Relaxed structures from a DFT study of interstitial Cr in MgAl2O4 (Fd-3m)

They can include metastable forms and reference structures, such as a clean host or a free molecule. Learned potentials proposed many of the starting structures, and made any amorphous part.

A periodic cell (Al52CrMg26O104, charge +2, atomic moments summing to 3.5 μB), relaxed in r2SCAN:
183
Lattice="12.1271 4.0424 0 4.0424 0 12.1271 0 -12.1271 4.0424" pbc="T T T"
Mg 9.101 1.028 1.014
O 1.912 -2.135 1.929
O 9.993 -2.138 1.944
O 4.152 0.115 1.897
O 12.25 0.11 1.942
Al 2.024 -4.041 2.037
Al 8.065 -1.994 1.983
Al 6.062 0.011 1.991
Al 12.131 2.025 2.043
O 3.934 -4.161 2.136
O 6.159 -1.89 2.095
O 7.969 -0.083 2.104
O 10.219 2.123 2.15
Mg 7.081 -5.068 3.005
Mg 3.031 -0.998 3.017
Mg 11.129 -1.013 3.038
O 6.182 -8.221 3.906
O 12.01 -5.953 3.943
O 7.923 -1.838 3.861
O 6.161 -0.075 3.907
Al 8.083 -8.123 4.02
Al 2.043 -6.057 4.048
Al 10.089 -6.137 4.023
O 3.94 -5.95 3.957
O 2.143 -4.162 3.968
Al 12.151 -4.064 4.034
Al 4.073 -4.021 4.007
Al 6.045 -1.98 3.997
Al 8.066 0.039 4.014
O 12.015 2.133 3.952
O 4.154 -10.215 4.139
O 9.991 -8.017 4.137
O 8.175 -6.209 4.132
O 10.22 -4.162 4.101
O 6 -3.907 4.119
O 4.163 -2.108 4.126
Al 10.115 2.025 4.055
O 1.913 -7.975 4.186
O 12.253 -2.151 4.188
O 1.912 0.099 4.16
O 9.996 0.09 4.166
O 8.203 1.918 4.164
Mg 8.966 -2.893 4.935
Mg 5.086 -7.095 5.023
Mg 0.998 -11.106 5.084
Mg 5.061 1.006 5.066
Mg 13.124 1.011 5.057
O 5.961 -10.215 5.931
O 8.172 -8.017 5.939
O 9.949 -6.247 5.922
O 4.231 -3.87 5.883
O 6.001 -2.108 5.92
O 8.195 0.095 5.949
Al 4.068 -10.122 6.048
Al 2.093 -8.127 6.044
Al 8.044 -6.139 6.042
Al 6.11 -4.011 6.013
Al 4.074 -1.993 6.04
Al 12.126 -2.003 6.04
O 9.999 1.894 5.969
Al 10.106 -8.107 6.076
O 1.922 -6.187 6.054
O 12.237 -3.948 6.055
Al 2.024 -0.016 6.071
Al 10.085 -0.001 6.057
O 2.157 -9.999 6.191
O 3.971 -8.201 6.165
O 12.016 -8.195 6.191
O 6.163 -5.928 6.152
O 8.087 -4.163 6.157
O 10.205 -2.015 6.184
O 2.148 -1.945 6.179
O 3.937 -0.116 6.178
O 12.003 -0.15 6.193
Mg 10.346 -4.471 6.335
Mg 3.168 -4.942 6.925
Mg 7.067 -9.117 7.078
Mg 7.053 -0.981 7.087
O 6.16 -4.141 7.931
O 3.96 -10.003 7.976
O 2.197 -8.181 7.967
O 10.216 -8.195 7.985
O 7.952 -5.953 7.956
O 12.017 -2.029 7.985
O 3.938 -1.939 7.961
O 10.215 -0.151 7.973
Al 2.075 -10.154 8.112
Al 4.097 -8.117 8.086
Al 12.115 -8.063 8.083
Al 6.059 -6.052 8.072
Al 8.031 -4.047 8.117
Al 10.031 -2.008 8.126
Al 4.034 0.006 8.091
Al 12.105 0.006 8.099
Al 14.168 2.008 8.075
O 5.956 -7.946 8.177
O 4.046 -6.158 8.198
O 12.284 -6.127 8.24
Cr 12.128 -4.144 8.191
O 9.927 -3.929 8.18
O 8.15 -2.13 8.204
O 14.038 -0.064 8.193
O 5.933 0.123 8.204
O 12.267 1.87 8.168
Mg 13.916 -2.292 8.504
Mg 9.1 -7.056 9.079
Mg 5.061 -3.029 9.105
Mg 9.079 1.004 9.093
O 4.177 -7.96 9.993
O 12.239 -7.986 10.003
O 14.063 -6.197 10.019
O 5.952 -6.15 9.971
O 8.161 -3.94 10.007
O 9.964 -2.151 10.001
O 4.131 0.114 9.998
O 12.247 0.088 9.983
O 14.059 1.874 9.965
Al 8.085 -10.1 10.114
Al 6.077 -8.079 10.11
Al 8.05 -2.015 10.126
Al 6.046 0.01 10.119
Al 12.131 2.007 10.093
O 6.175 -9.988 10.214
O 7.976 -8.186 10.212
Al 12.131 -6.11 10.163
Al 4.086 -6.049 10.175
O 10.196 -5.969 10.245
O 11.969 -4.188 10.182
O 3.956 -4.142 10.244
Al 10.052 -4.067 10.162
O 6.153 -1.904 10.229
O 7.956 -0.109 10.211
Al 14.171 0.011 10.174
O 10.226 2.113 10.185
O 14.308 -1.887 10.283
Mg 3.025 -9.066 11.102
Mg 11.118 -9.104 11.123
Mg 7.06 -5.062 11.144
Mg 11.125 -1.039 11.101
Mg 15.17 3.002 11.112
O 7.967 -9.998 12.017
O 6.172 -8.185 12.018
O 14.259 -8.215 12.019
O 12.022 -5.95 12.036
O 10.217 -4.152 12.036
O 7.96 -1.909 12.019
O 6.16 -0.099 12.027
O 12.024 2.106 11.987
Al 6.05 -10.096 12.129
Al 8.086 -8.085 12.129
Al 10.098 -6.074 12.142
O 3.957 -5.949 12.06
Al 12.138 -4.034 12.113
Al 6.054 -2.013 12.146
Al 14.158 -2.027 12.147
O 14.273 -0.105 12.053
Al 8.077 0.003 12.12
Al 10.109 2.001 12.102
O 4.133 -10.2 12.244
O 9.996 -7.983 12.237
Al 4.057 -4.036 12.164
O 12.249 -2.135 12.233
O 9.993 0.102 12.208
O 8.188 -6.177 12.251
O 5.958 -3.932 12.26
O 14.041 -3.93 12.25
O 4.152 -2.133 12.261
Mg 13.152 -7.076 13.141
Mg 9.08 -3.026 13.136
Mg 5.061 -7.086 13.165
O 5.934 -10.201 14.044
O 8.191 -7.983 14.043
O 9.992 -6.189 14.042
Al 10.109 -8.102 14.135
O 12.246 -3.918 14.056
Al 4.033 -10.107 14.15
O 12.03 -8.219 14.232
Al 8.087 -6.077 14.153
Al 14.135 -4.036 14.15
O 3.907 -8.18 14.296
O 6.175 -5.962 14.286
O 14.242 -5.931 14.285
Mg 7.075 -9.103 15.158

A periodic cell (Al24CrMg12O48, atomic moments summing to 3.3 μB), relaxed in r2SCAN:
85
Lattice="-8.0847 -4.0424 4.0424 -4.0424 4.0424 8.0847 -4.0424 8.0847 -4.0424" pbc="T T T"
Al -4.035 6.03 -1.991
Al -6.067 8.062 -1.997
O -5.944 6.154 -1.897
O -9.904 3.868 -0.171
O -4.131 6.145 -0.083
O -5.941 7.957 -0.097
Al -2.009 2.018 -0.002
Al -8.015 4.021 -0.02
Al -6.04 6.055 0.002
O -3.906 1.904 0.115
O -6.115 4.161 0.071
O -7.957 5.95 0.114
Mg -11.184 4.668 0.882
Mg -7.041 1.032 1.034
Mg -7.021 9.097 0.995
O -3.923 0.092 1.931
O -10.196 1.932 1.89
O -2.131 1.89 1.923
O -7.843 4.081 1.868
O -6.14 5.941 1.904
Al -4.018 2.012 2.025
Al -5.988 4.046 1.987
Al -8.052 5.978 2.017
O -8.215 -0.098 2.089
O -5.894 2.168 2.092
O -4.089 3.933 2.141
O -12.263 3.865 2.173
O -9.866 5.585 2.174
O -8.07 7.973 2.187
Al -9.798 8.441 2.3
Mg -9.146 3.186 2.959
Mg -5.024 7.047 3.031
Mg -5.078 -0.991 3.073
O -10.022 -0.109 3.849
O -8.193 -1.997 3.911
Al -8.175 0.24 3.907
O -6.286 0.242 3.949
O -5.908 3.954 3.917
O -8.157 6.146 3.935
Al -6.076 2.075 3.983
O -4.14 2.127 3.951
Al -10.083 6.014 4.038
O -8.004 2.08 4.105
Al -12.117 4.019 4.076
Al -4.022 4.048 4.052
O -9.833 8.03 4.098
Al -7.978 8.029 4.116
O -7.934 10.016 4.144
O -10.236 4.11 4.243
O -12.012 5.948 4.176
O -6.128 8.18 4.159
Mg -11.044 1.007 5.071
Mg -7.056 5.014 5.058
Mg -11.113 9.11 5.077
Cr -7.145 -1.212 5.653
O -8.418 0.269 5.79
O -6.187 2.033 5.946
Al -8.169 2.081 6.038
O -3.898 4.146 5.97
O -12.034 4.167 5.983
O -10.196 5.955 5.959
O -7.914 8.187 5.971
Al -10.126 4.065 6.11
Al -12.1 6.059 6.065
Al -14.107 8.079 6.05
O -10.059 2.206 6.222
O -8.203 3.96 6.204
O -5.939 6.145 6.162
O -14.006 6.161 6.153
O -12.202 7.963 6.155
Mg -9.169 -1.015 7.128
Mg -5.033 3.094 7.093
Mg -9.057 7.06 7.064
O -8.186 2.12 7.963
O -9.976 3.948 8.021
O -12.188 6.152 7.96
Al -10.103 2.041 8.107
Al -8.076 4.039 8.106
Al -14.088 6.03 8.059
O -10.213 0.128 8.223
O -12.006 1.912 8.222
O -6.164 4.142 8.221
O -10.197 1.911 10.013
Al -12.11 2.016 10.11
Al -14.132 4.025 10.084

A periodic cell (Al24CrMg12O48, atomic moments summing to 3.3 μB), relaxed in r2SCAN:
85
Lattice="-8.0847 -4.0424 4.0424 -4.0424 4.0424 8.0847 -4.0424 8.0847 -4.0424" pbc="T T T"
Al -4.026 6.077 -2.045
O -5.934 6.181 -1.938
O -5.886 7.959 -0.153
Al -2.046 1.975 -0.056
O -9.962 3.973 -0.087
O -4.112 6.179 -0.137
Al -8.045 4.051 0.023
Al -6.026 6.079 -0.026
O -3.943 1.891 0.078
O -6.13 4.2 0.087
O -7.928 5.941 0.132
Mg -7.051 1.018 1.049
Mg -11.101 5.131 0.982
Mg -6.74 9.028 1.163
O -2.093 1.872 1.802
O -3.927 0.079 1.894
O -10.203 1.913 1.9
O -7.935 4.171 1.941
O -6.14 6 1.896
Al -1.992 -0.003 1.968
Al -3.998 2.064 1.978
O -5.954 2.269 2.029
Al -6.004 4.116 1.973
Al -8.07 6.069 2.039
O -8.197 -0.13 2.129
O -12.194 3.942 2.1
O -4.114 3.968 2.118
Al -10.231 8.014 2.086
O -8.159 7.978 2.139
O -9.977 6.115 2.225
Mg -5.002 -1.267 2.904
Mg -9.144 3.073 2.998
Mg -5.02 7.066 3.061
O -8.286 -2.012 3.875
O -10.019 -0.143 3.902
O -3.575 2.216 3.857
O -5.929 4.019 3.922
Al -8.121 -0.114 4.047
Al -6.363 2.286 3.999
Al -12.092 4.048 4.018
Al -3.95 4.021 4.032
O -8.173 6.193 3.951
O -9.99 7.964 3.951
Al -8.069 8.098 4.043
Cr -4.769 0.732 4.125
O -8.097 1.875 4.149
Al -10.09 6.058 4.075
O -6.15 8.22 4.134
O -7.954 10.004 4.135
O -10.212 4.154 4.181
O -12.018 5.964 4.177
O -6.308 -0.439 4.253
Mg -11.084 1.014 5.019
Mg -11.102 9.107 5.023
Mg -7.107 5.066 5.072
O -3.935 4.101 5.928
O -7.964 8.206 5.938
O -8.08 0.059 5.974
O -12.036 4.177 5.96
O -10.202 5.961 5.97
O -6.335 1.872 6.053
Al -8.171 1.969 6.115
Al -10.124 4.042 6.08
Al -12.08 6.103 6.095
O -5.977 6.174 6.129
Al -14.14 8.091 6.065
O -10.04 2.139 6.191
O -8.227 3.91 6.159
O -13.955 6.237 6.244
O -12.201 8.028 6.2
Mg -5.071 2.979 7.031
Mg -9.2 -1.084 7.105
Mg -9.079 7.095 7.072
O -8.247 2.137 8.016
O -10.017 3.937 7.98
O -12.193 6.204 8.008
Al -10.134 2.029 8.093
Al -8.097 4.026 8.07
O -6.204 4.103 8.141
Al -14.116 6.099 8.112
O -10.141 0.174 8.21
O -12.022 1.889 8.192
O -10.286 1.875 9.973
Al -12.162 1.981 10.087
Al -14.14 4.041 10.093

A periodic cell (Al24CrMg12O48, charge -1, atomic moments summing to 2.6 μB), relaxed in r2SCAN:
85
Lattice="-8.0847 -4.0424 4.0424 -4.0424 4.0424 8.0847 -4.0424 8.0847 -4.0424" pbc="T T T"
Al -4.176 6.157 -2.115
O -6.03 6.189 -1.88
O -10.013 3.952 -0.188
Al -8.103 4.048 -0.052
O -4.18 6.181 -0.115
O -5.982 7.969 -0.053
Al -6.102 6.039 -0.023
O -3.951 1.903 0.11
Al -2.032 1.942 0.073
O -6.199 4.133 0.076
O -8.017 5.943 0.07
Mg -7.058 1.11 0.964
Mg -7.126 9.143 1.007
Mg -11.058 4.966 1.11
O -10.406 2.08 1.839
O -6.242 5.913 1.843
O -8.019 4.145 1.867
O -4.023 0.136 1.96
O -2.194 1.901 1.963
Al -4.094 2.027 2.021
Al -6.102 4.035 2.001
Al -8.12 6.064 1.983
O -8.256 7.972 2.042
Al -2.12 0.012 2.104
O -5.984 2.162 2.132
O -4.202 3.899 2.067
O -12.328 3.97 2.148
O -9.995 6.183 2.117
Al -10.314 0.283 2.263
O -8.407 0.626 2.312
Mg -5.138 7.16 2.696
Mg -5.125 -1.013 3.031
Mg -9.062 2.949 2.976
O -6.273 8.333 3.783
O -4.19 2.15 3.911
O -5.968 3.962 3.906
O -8.178 6.211 3.903
O -10.003 7.989 3.895
O -10.075 -0.148 4.036
Al -12.107 4.057 4.004
Al -4.052 4.057 3.968
Al -10.08 6.078 4.01
Al -8.1 8.14 3.958
Al -8.117 0.087 4.057
O -6.222 0.149 4.131
Al -6.093 2.066 4.05
O -10.183 4.159 4.079
O -11.984 5.969 4.094
O -8.079 10.08 4.068
O -8.153 -1.893 4.157
O -7.969 2.025 4.258
Mg -11.114 9.132 4.998
Mg -11.167 1.058 5.139
Mg -7.025 5.126 5.073
O -3.785 4.004 5.88
O -11.952 4.193 5.865
O -10.182 5.964 5.911
Al -14.044 8.029 5.918
O -8.086 8.302 5.913
Al -6.089 0.028 6.037
O -7.978 0.161 5.962
O -6.166 1.935 5.959
Al -10.059 4.061 6.017
Al -12.085 6.073 6.013
O -13.972 6.194 6.046
Al -8.078 2.075 6.086
O -9.971 2.184 6.13
O -12.175 7.961 6.108
O -8.181 3.983 6.187
O -5.76 5.469 6.455
Mg -9.077 -1.016 7.013
Mg -5.168 3.2 7.007
Mg -9.091 7.082 7.055
O -12.058 1.868 7.814
O -12.261 6.214 7.91
Al -10.162 2.055 8.046
O -8.224 2.153 7.965
O -9.994 3.967 7.954
Al -14.207 6.11 7.972
O -10.208 0.129 8.075
Al -8.11 4.044 8.104
O -6.249 4.05 8.37
Cr -12.722 3.264 9.09
O -10.095 1.782 9.967
Al -11.977 1.686 10.486

A periodic cell (Al24CrMg12O48, charge +3, atomic moments summing to 2.7 μB), relaxed in r2SCAN:
85
Lattice="-8.0847 -4.0424 4.0424 -4.0424 4.0424 8.0847 -4.0424 8.0847 -4.0424" pbc="T T T"
Al -2.042 4.068 -2.03
Al -4.068 6.086 -2.042
O -5.962 6.188 -2.011
O -4.162 6.177 -0.173
O -5.939 7.955 -0.19
O -10 3.921 -0.14
Al -6.073 6.049 -0.109
Al -2.1 2.116 0.028
Al -8.086 4.053 -0.025
O -4.013 1.995 0.119
O -6.18 4.187 0.099
O -7.98 5.957 0.084
Mg -7.085 1.065 1.01
Mg -11.117 5.082 0.964
Mg -6.21 8.222 1.641
O -10.254 1.927 1.844
O -4.011 0.171 1.928
O -2.194 1.991 1.931
O -7.973 4.164 1.892
O -6.181 6.109 1.886
Al -2.099 0.077 2.04
Al -4.078 2.06 2.021
O -12.257 3.938 2.033
Al -6.075 4.075 2.011
Al -8.12 6.023 1.976
O -8.227 -0.047 2.126
O -5.98 2.179 2.142
O -9.991 6.201 2.086
O -8.163 8.07 2.064
O -4.185 3.99 2.155
Mg -9.118 3.038 3.011
Mg -5.07 -0.949 3.078
Mg -4.913 6.945 3.191
O -8.245 -1.876 3.943
O -10.026 -0.049 3.917
Al -12.114 4.045 3.934
O -5.979 3.992 3.926
O -8.209 6.189 3.872
O -10 7.98 3.891
O -7.985 9.993 3.931
Al -6.143 2.074 3.996
O -4.198 2.173 3.98
Al -4.059 4.078 4.022
Al -10.122 6.06 4.01
Al -8.118 8.05 4.045
O -6.183 8.199 4.021
Al -8.129 0.052 4.057
O -10.246 4.146 4.14
O -12.019 5.952 4.119
O -6.235 0.162 4.167
O -8.001 1.973 4.205
Mg -11.158 1.036 5.038
Mg -11.155 9.091 5.01
Mg -7.119 5.077 5.058
Cr -3.966 1.936 5.849
O -12.176 4.157 5.923
O -10.231 5.941 5.929
O -7.989 8.231 5.883
Al -6.137 -0.013 6.045
O -8 0.182 5.987
O -5.995 1.947 5.962
O -3.957 3.938 5.987
Al -12.089 6.089 6.018
Al -8.195 2.062 6.084
Al -10.139 4.047 6.055
O -14.14 6.125 6.115
O -12.256 7.956 6.139
O -10.083 2.158 6.203
O -8.229 3.95 6.188
O -5.973 6.207 6.169
Mg -9.126 7.115 7.034
Mg -9.137 -0.992 7.099
Mg -5.266 3.214 7.328
O -12.254 6.177 7.915
O -8.217 2.178 7.976
O -10.072 3.944 7.973
Al -10.108 2.035 8.132
Al -8.18 4.121 8.112
Al -14.116 6.086 8.09
O -10.229 0.136 8.234
O -11.999 1.856 8.342
O -6.319 4.304 8.267
Al -10.083 0.05 10.107
O -10.254 1.913 10.072
Al -12.143 2.114 10.172

A periodic cell (Al24CrMg12O48, charge +3, atomic moments summing to 2.7 μB), relaxed in r2SCAN:
85
Lattice="-8.0847 -4.0424 4.0424 -4.0424 4.0424 8.0847 -4.0424 8.0847 -4.0424" pbc="T T T"
O -5.961 6.146 -2.117
Al -4.034 6.057 -2.028
O -4.179 6.131 -0.171
O -5.947 7.906 -0.219
O -10 3.893 -0.112
Al -6.082 6.021 -0.106
Al -2.04 2.053 -0.018
Al -8.105 4.007 0.009
O -3.96 1.962 0.104
O -6.184 4.159 0.087
O -7.984 5.927 0.07
Mg -7.06 1.011 1.011
Mg -11.148 5.034 0.95
Mg -6.311 8.272 1.579
O -3.963 0.152 1.906
O -10.244 1.895 1.858
O -2.157 1.959 1.909
O -7.965 4.142 1.899
O -6.201 6.106 1.871
Al -2.055 0.084 2.013
Al -4.041 2.043 2.019
Al -6.059 4.047 2.002
Al -8.123 6.003 1.979
O -8.207 -0.098 2.103
O -5.945 2.15 2.123
O -12.24 3.908 2.078
O -4.159 3.963 2.14
O -10 6.178 2.095
O -8.205 8.1 2.089
Mg -9.114 3.021 3.007
Mg -5.048 -0.959 3.054
Mg -4.95 6.934 3.178
O -8.211 -1.888 3.929
O -10.003 -0.082 3.902
O -5.963 3.979 3.892
O -8.226 6.171 3.883
O -10.017 8.033 3.9
Al -8.106 0.014 4.017
Al -6.112 2.057 3.982
O -4.182 2.169 4.027
Al -12.117 4.013 3.954
Al -4.028 4.066 4.013
Al -10.131 6.035 4.016
Al -8.104 8.025 4.049
O -6.196 8.181 4.031
O -8.013 9.984 3.979
O -6.207 0.146 4.142
O -12.023 5.94 4.135
O -7.979 1.947 4.164
O -10.249 4.118 4.151
Mg -11.124 1.006 5.03
Mg -7.081 5.038 5.059
Mg -11.269 8.926 5.119
O -3.912 4.024 5.942
O -12.197 4.129 5.916
O -10.237 5.923 5.939
O -7.983 8.203 5.891
Al -6.125 -0.042 6.009
O -7.984 0.154 5.952
O -6.052 1.933 5.957
Al -8.157 2.038 6.031
Cr -4.057 2.084 5.971
Al -12.105 6.025 6.049
Al -6.062 8.07 6.049
Al -10.103 4.026 6.053
O -14.191 6.124 6.148
O -5.956 6.188 6.141
O -10.03 2.13 6.2
O -8.218 3.931 6.166
O -12.303 7.865 6.205
Mg -9.1 7.081 7.045
Mg -9.111 -1.011 7.069
Mg -5.857 2.456 7.851
O -12.26 6.12 7.944
O -8.051 2.156 7.955
O -10.011 3.909 7.968
Al -10.078 2.016 8.12
Al -8.127 4.13 8.084
Al -14.13 6.062 8.101
O -10.164 0.133 8.211
O -6.222 4.241 8.207
O -11.962 1.859 8.286
O -10.198 1.9 10.036
Al -10.104 0.029 10.115
Al -12.134 2.014 10.154

A periodic cell (Al24CrMg12O48, charge +5, net moment 1 μB), relaxed in HSE06:
85
Lattice="-8.0847 -4.0424 4.0424 -4.0424 4.0424 8.0847 -4.0424 8.0847 -4.0424" pbc="T T T"
Al -6.02 8.085 -2.052
Al -4.066 6.086 -1.967
O -5.992 6.214 -1.83
O -10.016 3.904 -0.083
O -4.267 6.276 -0.067
Al -1.943 2.007 -0.029
Al -6.077 5.932 0.022
O -5.984 8.29 -0.04
Al -8.102 4.032 0.067
O -6.194 4.102 0.121
O -7.956 6.095 0.146
O -3.843 1.907 0.15
Mg -7.909 8.295 0.448
Mg -7.051 1.052 1.06
Mg -11.112 5.09 1.111
O -7.955 4.159 1.928
O -6.14 5.935 1.916
O -3.887 0.128 2.004
Al -4.014 2.034 1.996
Al -10.07 0.023 2.103
O -10.202 1.935 2.087
O -2.083 1.933 2.114
O -4.037 3.934 2.149
Al -6.033 4.037 2.052
Al -8.041 6.045 2.132
O -8.144 -0.092 2.184
O -5.869 2.143 2.188
O -12.248 3.952 2.201
O -9.952 6.167 2.228
Al -10.066 8.083 2.16
O -8.161 7.95 2.258
Mg -5.118 -1.111 2.872
Mg -9.038 3.078 3.124
Mg -5.069 7.123 3.051
O -8.111 -1.899 3.936
Al -7.955 0.005 4.046
O -3.891 2.116 3.972
O -5.875 3.913 3.955
O -8.101 6.168 4.018
O -9.948 7.969 4.035
O -9.923 -0.129 4.136
Al -6.067 2.052 4.084
Al -12.073 4.055 4.073
Al -4.044 4.094 4.06
Al -9.939 6.095 4.089
Al -8.018 8.111 4.122
O -5.937 0.134 4.172
O -7.897 1.909 4.167
O -10.222 4.212 4.194
O -12.277 5.978 4.21
O -6.124 8.251 4.242
O -7.924 10.022 4.243
Cr -14.061 6.057 4.312
Mg -11.224 1.131 4.951
Mg -6.991 5.038 5.109
Mg -11.129 9.076 5.085
O -7.828 0.142 5.934
O -3.884 4.168 5.947
O -14.164 6.108 5.933
O -6.086 1.933 5.976
O -11.979 4.203 5.986
O -10.179 5.991 5.954
Al -7.969 2.054 6.087
Al -10.052 4.072 6.076
O -7.924 8.237 6.063
O -9.943 1.995 6.194
O -8.176 3.929 6.182
Al -11.961 6.071 6.2
O -5.909 6.214 6.21
O -12.298 7.934 6.224
Mg -9.607 -0.257 6.289
Mg -4.966 3.028 7.108
Mg -9.026 7.06 7.108
O -8.183 2.157 8.008
O -9.968 3.99 7.972
O -12.297 6.164 8.003
Al -10.088 2.156 8.058
Al -8.031 4.056 8.094
O -10.164 -0.148 8.183
O -11.957 1.911 8.167
O -6.117 4.183 8.231
Al -14.147 6.076 8.351
O -10.213 1.874 9.89
Al -12.123 2.048 10.099
Al -10.122 0.103 10.205

A periodic cell (Al24CrMg12O48, charge +4, net moment 2 μB), relaxed in HSE06:
85
Lattice="-8.0847 -4.0424 4.0424 -4.0424 4.0424 8.0847 -4.0424 8.0847 -4.0424" pbc="T T T"
Al -4.047 6.078 -1.986
Al -6.013 8.062 -2.022
O -5.98 6.203 -1.843
O -10.004 3.916 -0.077
O -4.238 6.253 -0.088
Al -1.948 2.011 -0.038
Al -6.07 6 0.035
O -5.965 8.175 -0.037
Al -8.089 4.041 0.057
O -6.175 4.136 0.141
O -3.847 1.918 0.164
O -7.955 6.105 0.165
Mg -7.861 8.318 0.476
Mg -7.051 1.044 1.051
Mg -11.108 5.077 1.095
O -7.952 4.164 1.933
O -6.14 5.94 1.936
O -3.886 0.133 2.012
O -10.202 1.922 2.034
Al -4.026 2.034 2.011
Al -6.035 4.051 2.049
Al -10.07 0.028 2.071
Al -8.057 6.042 2.14
O -8.147 -0.092 2.188
O -2.067 1.937 2.163
O -5.873 2.146 2.188
O -12.235 3.94 2.185
O -4.025 3.932 2.16
O -9.969 6.162 2.223
Al -10.074 8.078 2.156
O -8.182 7.942 2.265
Mg -5.11 -1.117 2.893
Mg -5.062 7.124 3.047
Mg -9.056 3.066 3.093
O -8.125 -1.892 3.946
Al -7.963 0.01 4.049
O -3.891 2.128 3.982
O -5.874 3.917 3.956
O -8.134 6.16 4.022
O -9.965 7.966 4.029
O -9.93 -0.129 4.144
Al -6.063 2.056 4.086
Al -12.08 4.035 4.073
Al -4.034 4.099 4.081
Al -9.999 6.089 4.091
Al -8.037 8.094 4.118
O -5.94 0.142 4.177
O -7.902 1.917 4.162
O -10.22 4.191 4.194
O -12.219 5.965 4.17
Cr -14.019 6.076 4.192
O -6.136 8.232 4.225
O -7.938 10.007 4.225
Mg -11.231 1.127 4.957
Mg -7.003 5.043 5.102
Mg -11.122 9.079 5.091
O -7.837 0.149 5.932
O -6.096 1.938 5.976
O -11.975 4.177 5.98
O -3.906 4.177 5.958
O -10.22 5.985 5.962
O -14.053 6.195 5.991
O -7.929 8.221 6.05
Al -7.975 2.062 6.087
Al -10.073 4.073 6.088
Al -14.149 8.12 6.142
O -9.94 1.99 6.197
O -8.18 3.936 6.192
Al -12.052 6.075 6.179
O -5.913 6.216 6.207
O -12.248 7.98 6.249
Mg -9.629 -0.216 6.295
Mg -4.973 3.031 7.108
Mg -9.058 7.065 7.104
O -8.17 2.159 8.009
O -9.963 3.965 7.986
O -12.277 6.166 8.01
Al -10.078 2.101 8.085
Al -8.038 4.053 8.105
O -10.154 -0.055 8.194
O -11.964 1.92 8.177
O -6.12 4.193 8.249
Al -14.152 6.065 8.24
O -10.216 1.864 9.924
Al -12.112 2.036 10.108

A periodic cell (Al24CrMg12O48, charge +3, net moment 3 μB), relaxed in HSE06:
85
Lattice="-8.0847 -4.0424 4.0424 -4.0424 4.0424 8.0847 -4.0424 8.0847 -4.0424" pbc="T T T"
Al -4.072 6.055 -1.986
O -5.967 6.186 -1.884
O -9.988 4.123 -0.063
O -4.185 6.21 -0.066
O -6.128 8.015 -0.075
Al -2.054 2.014 -0.024
Al -8.066 4.035 0.02
Al -6.052 6.059 -0.009
O -3.959 1.892 0.1
O -6.195 4.214 0.129
O -8.005 6.14 0.12
Mg -7.058 1.004 1.037
Mg -11.267 4.98 1.182
Mg -6.315 8.539 1.82
O -10.235 1.927 1.92
O -2.115 1.916 1.855
O -7.976 4.222 1.915
O -6.193 6.077 1.921
Al -10.107 0.005 2.021
Al -2.041 0.008 1.975
O -3.931 0.151 2.02
Al -4.058 2.076 1.962
Al -6.06 4.071 2.035
O -8.203 8.024 1.988
O -8.222 -0.118 2.108
O -5.975 2.184 2.114
O -4.157 3.944 2.138
Al -8.1 6.067 2.07
O -10.014 6.213 2.062
O -12.324 3.91 2.231
Mg -9.093 3.056 3.032
Mg -4.945 6.954 3.153
Mg -5.848 -1.793 3.636
O -8.045 -1.892 3.91
O -10.009 -0.131 3.922
O -4.185 2.036 3.892
O -5.945 3.959 3.929
O -8.226 6.233 3.922
O -10 8.014 3.918
Al -8.152 0.027 4.016
Cr -4.065 0.104 3.963
Al -6.113 2.091 4.015
O -6.208 8.225 4.017
O -6.046 0.11 4.126
O -7.977 1.895 4.114
Al -4.012 3.992 4.057
Al -12.106 4.063 4.072
Al -10.134 6.094 4.06
Al -8.127 8.131 4.101
O -10.238 4.175 4.166
O -12.022 5.971 4.157
O -7.982 10.033 4.187
Mg -7.092 5.071 5.05
Mg -11.115 1.013 5.054
Mg -11.156 9.148 5.072
O -7.984 0.113 5.904
O -6.21 1.922 5.917
O -3.939 4.123 5.948
Al -8.108 2.042 6.048
O -12.203 4.201 5.958
O -10.245 5.957 5.97
O -7.967 8.196 5.964
Al -6.125 0.058 6.097
Al -10.089 4.056 6.074
Al -12.108 6.144 6.099
O -10.018 2.158 6.156
O -8.208 3.946 6.153
O -5.945 6.174 6.168
O -12.227 8.016 6.216
O -14.016 6.274 6.265
Mg -5.066 3.009 7.041
Mg -9.113 -1.02 7.056
Mg -9.121 7.086 7.091
O -8.203 2.147 7.95
O -10.022 3.934 7.956
O -12.249 6.223 8.035
Al -10.088 2.01 8.08
Al -8.119 4.033 8.07
Al -14.154 6.157 8.143
O -10.207 0.081 8.173
O -11.976 1.837 8.215
O -6.193 4.147 8.189
O -10.233 1.878 9.938
Al -10.121 -0.005 10.046
Al -12.144 1.986 10.065
